Orthorhombic GePb3C4 from first principles

GePb3C4 was modelled from GeSi3C4 (Pmm2; itself made from C by substitution) by replacing Si by Pb.

Structure relaxed by r2SCAN+rVV10 in the program VASP.

Computing times, on virtual CPUs of a shared Intel Xeon server
Method | k-points | One run
r2SCAN+rVV10 (VASP) | 14×13×3 | 2.7 min on 8 CPUs
One run is the wall time to compute the 8-atom cell from scratch, at fixed geometry with those k-points, plus any analysis of its bands, orbitals and charges, which differs between methods.

The cell's proportions changed by 22% as it relaxed. A machine-learned potential finds that this structure, once disturbed, distorts and gains at least 502 meV per atom. The formation energy's elemental references include diamond-cubic C. The density of states is a broadened average over interpolated bands, and can be 20% or more from the value at the Fermi level itself.

The crystal is orthorhombic (Pmm2). Its primitive cell in JSON:
{"lattice_angstrom": [[2.7355, 0.0, 0.0], [0.0, 3.1232, 0.0], [0.0, 0.0, 15.7852]], "species": ["C", "C", "C", "C", "Pb", "Pb", "Pb", "Ge"], "fractional": [[0.5, 0.5, 0.3568], [0.0, 0.5, 0.4004], [0.0, 0.0, 0.4701], [0.5, 0.0, 0.5139], [0.5, 0.0, 0.2388], [0.5, 0.5, 0.6311], [0.0, 0.5, 0.8613], [0.0, 0.0, 0.0277]]}

In r2SCAN+rVV10 it is unstable against its elements.

Property | r2SCAN+rVV10
Formation energy (eV/atom) | 0.978
Volume per atom (Å³) | 16.86
Density of states at E_F (states/eV per atom) | 0.31

It has no band gap in r2SCAN+rVV10, and the states at the Fermi level are mainly Pb p and C p.